Computed properties of YSc2GaN4 (P4mm)

This crystal was built from YSc2InN4 (P4mm; itself made from ScN by substitution) by replacing In by Ga.

Method
PBE: plane-wave DFT (VASP), gave the structure
MACE-MPA-0: machine-learned potential, relaxed for itself

Computing times, on virtual CPUs of a shared server
Method | k-points | One run
PBE (VASP) | 8×8×3 | 2.8 min on 1 CPU
MACE-MPA-0 | n/a | under 1 s on 1 CPU
One run is the wall time to compute the 8-atom cell from scratch, at fixed geometry with those k-points, plus any analysis of its bands, orbitals and charges, which differs between methods.

A machine-learned potential finds that this structure, once disturbed, distorts and gains at least 35 meV per atom.

Properties
Property | PBE | MACE-MPA-0
Band gap (eV) | 0.33 | n/a
Formation energy (eV/atom) | −1.291 | −1.313
Volume per atom (Å³) | 12.23 | 12.32
Harmonic-mean electron mass (m_e) | 0.461 | n/a
Harmonic-mean hole mass (m_e) | 0.36 | n/a
Highest TO phonon at Γ (cm⁻¹) | 597 | 592

In PBE the gap is indirect; the valence edge is mainly N p; the conduction edge is mainly Ga s and N p. MS2 in the program GPAW has no result, as it didn't converge within the allowed steps.

Stability
At 0 K, PBE finds it unstable, with imaginary vibration at the zone centre (down to 172i cm⁻¹).

Structure
The crystal is tetragonal (P4mm). Its primitive cell in extended XYZ format, in Å:
8
Lattice="3.228 0 0 0 -3.228 0 0 0 -9.3916" pbc="T T T"
N 0 0 -6.985
N 1.614 -1.614 -4.793
N 0 0 -2.117
N 1.614 -1.614 -9.231
Sc 0 0 -9.351
Sc 1.614 -1.614 -7.08
Y 1.614 -1.614 -2.427
Ga 0 0 -4.975

Y has 6 N at 2.30 to 2.59 Å; Sc has 6 N at 2.15 to 2.37 Å; Ga has 5 N at 2.01 to 2.29 Å.